Crystal record: Y2TaNbO8 (P1)

Y2TaNbO8 was modelled from YNbO4 (P21; itself made from ZrO2 by substitution) by replacing 50% of the Nb by Ta in an ordered pattern.

VASP relaxed the cell in PBEsol, with PBE PAW potentials (O, Y_sv, Nb_sv, Ta_pv), a 520 eV cutoff, Gaussian smearing of 0.02 eV. That geometry also served for the hybrid HSE06@PBE (GPAW). A copy was also relaxed with the machine-learned potential MACE-MPA-0.

Computing times, on virtual CPUs of a shared server
Method | k-points | One run
PBEsol (VASP) | 5×5×5 | not given
mBJ (VASP) | 5×5×5 | not given
HSE06@PBE (GPAW) | 3×3×3 | 3.8 min on 4 CPUs
MACE-MPA-0 | n/a | under 1 s on 1 CPU
One run is the wall time to compute the 12-atom cell from scratch, at fixed geometry with those k-points, plus any analysis of its bands, orbitals and charges, which differs between methods.

The HSE06@PBE k-mesh misses a band edge, which was reached by a step of 0.13 eV along the PBEsol bands.

The crystal is triclinic (P1). Its primitive cell in extended XYZ format, in Å:
12
Lattice="5.1432 -0.0018 0.0718 -0.0018 5.1794 -0.0066 -0.7988 -0.0064 5.2726" pbc="T T T"
O -0.227 0.95 2.96
O 0.591 2.007 0.551
O 2.143 1.256 3.9
O 2.204 3.859 1.432
O 2.651 1.142 1.574
O 1.702 3.726 3.757
O 4.57 3.539 2.377
O 3.76 4.591 4.795
Y 3.713 2.682 0.246
Y 0.635 0.08 5.101
Ta 3.249 4.895 2.9
Nb 1.065 2.299 2.434

Band gap (eV): PBEsol gives 2.71, HSE06@PBE gives 4.71
Formation energy (eV/atom): PBEsol gives −3.267, MACE-MPA-0 gives −3.257
Volume per atom (Å³): PBEsol gives 11.73, MACE-MPA-0 gives 12.40
Bulk modulus (GPa): MACE-MPA-0 gives 145
Harmonic-mean electron mass (m_e): PBEsol gives 1.437
Harmonic-mean hole mass (m_e): PBEsol gives 1.83

In PBEsol the gap is indirect; the valence edge is mainly O p; the conduction edge is mainly Nb d and Ta d.

At 0 K, MACE-MPA-0 finds no imaginary vibration at the zone centre.